Fe6AgSn4 (R-3m)

This crystal was derived from Fe6AuSn4 (R-3m; itself made from LiFe6Ge4 by substitution) by replacing Au by Ag.

VASP relaxed the cell in PBEsol, with PBE PAW potentials (Fe, Ag, Sn_d), a 500 eV cutoff, Gaussian smearing of 0.1 eV. That geometry also served for all-electron LDA (FLEUR). A copy was also relaxed with the machine-learned potential PET-OMat-S.

Computing times, on virtual CPUs of a shared server
Method | k-points | One run
PBEsol (VASP) | 7×7×7 | not given
LDA (FLEUR) | 7×7×7 | 9.4 min on 8 CPUs
PET-OMat-S | n/a | under 1 s on 1 CPU
One run is the wall time to compute the 11-atom cell from scratch, at fixed geometry with those k-points, plus any analysis of its bands, orbitals and charges, which differs between methods.

A machine-learned potential finds that this structure, once disturbed, distorts and gains at least 24 meV per atom. The density of states is a broadened average over interpolated bands, and can be 20% or more from the value at the Fermi level itself. The spins were started parallel, and another order may lie lower.

Property | PBEsol | PET-OMat-S | LDA
Formation energy (eV/atom) | 0.105 | 0.148 | n/a
Spin moment per atom (μB) | 1.13 | n/a | 1.07
Volume per atom (Å³) | 15.33 | 16.35 | n/a
Bulk modulus (GPa) | n/a | 85 | n/a
Density of states within 0.4 eV of E_F (states/eV per atom) | 0.68 | n/a | 0.80

It has no band gap in PBEsol, and the states at the Fermi level are mainly Fe d.

At 0 K, PET-OMat-S finds it unstable, with imaginary vibration at the zone centre (down to 52i cm⁻¹). In PBEsol it is unstable against its elements.

The crystal is trigonal, R-3m (No. 166, hexagonal axes), with a = 5.321 Å, c = 20.632 Å. Its sites are Fe 18h (0.0267, 0.5133, 0.1100); Sn 6c (0, 0, 0.1266), 6c (0, 0, 0.3292); Ag 3a (0, 0, 0).